Relaxed structures: VCr3B3C

Biaxial strain was applied to VCr3B3C in the (001) plane. Positive strain is tensile. Indices refer to the conventional cell of the ordered crystal (Amm2). The atoms and the rest of the lattice relaxed, so that the only stress is the imposed one.

VCr3B3C (Amm2), -1.6% biaxial strain in the (001) plane, relaxed in PBEsol (GPAW):
{"group": "Amm2", "cell": {"a": 5.673, "b": 2.887, "c": 7.814}, "sites": [["B", "2a", 0, 0, 0.57], ["B", "4c", 0.2485, 0, 0.4374], ["C", "2b", 0.5, 0, 0.5563], ["Cr", "2a", 0, 0, 0.8563], ["Cr", "4c", 0.2606, 0, 0.1458], ["V", "2b", 0.5, 0, 0.8509]]}

VCr3B3C (Amm2), -0.8% biaxial strain in the (001) plane, relaxed in PBEsol (GPAW):
{"group": "Amm2", "cell": {"a": 5.719, "b": 2.911, "c": 7.772}, "sites": [["B", "2a", 0, 0, 0.5701], ["B", "4c", 0.2485, 0, 0.4371], ["C", "2b", 0.5, 0, 0.5568], ["Cr", "2a", 0, 0, 0.8567], ["Cr", "4c", 0.2614, 0, 0.1454], ["V", "2b", 0.5, 0, 0.8513]]}

VCr3B3C (Amm2), +0.8% biaxial strain in the (001) plane, relaxed in PBEsol (GPAW):
{"group": "Amm2", "cell": {"a": 5.811, "b": 2.958, "c": 7.695}, "sites": [["B", "2a", 0, 0, 0.5703], ["B", "4c", 0.2484, 0, 0.4366], ["C", "2b", 0.5, 0, 0.5577], ["Cr", "2a", 0, 0, 0.8574], ["Cr", "4c", 0.263, 0, 0.1447], ["V", "2b", 0.5, 0, 0.852]]}

VCr3B3C (Amm2), +1.6% biaxial strain in the (001) plane, relaxed in PBEsol (GPAW):
{"group": "Amm2", "cell": {"a": 5.857, "b": 2.981, "c": 7.661}, "sites": [["B", "2a", 0, 0, 0.5704], ["B", "4c", 0.2484, 0, 0.4364], ["C", "2b", 0.5, 0, 0.5582], ["Cr", "2a", 0, 0, 0.8578], ["Cr", "4c", 0.2638, 0, 0.1443], ["V", "2b", 0.5, 0, 0.8523]]}

VCr3B3C (Amm2), +1.6% biaxial strain in the (001) plane, other dimensions held, relaxed in PBEsol (GPAW):
{"group": "Amm2", "cell": {"a": 5.857, "b": 2.981, "c": 7.732}, "sites": [["B", "2a", 0, 0, 0.5702], ["B", "4c", 0.2484, 0, 0.4367], ["C", "2b", 0.5, 0, 0.5576], ["Cr", "2a", 0, 0, 0.8578], ["Cr", "4c", 0.2639, 0, 0.1444], ["V", "2b", 0.5, 0, 0.8523]]}
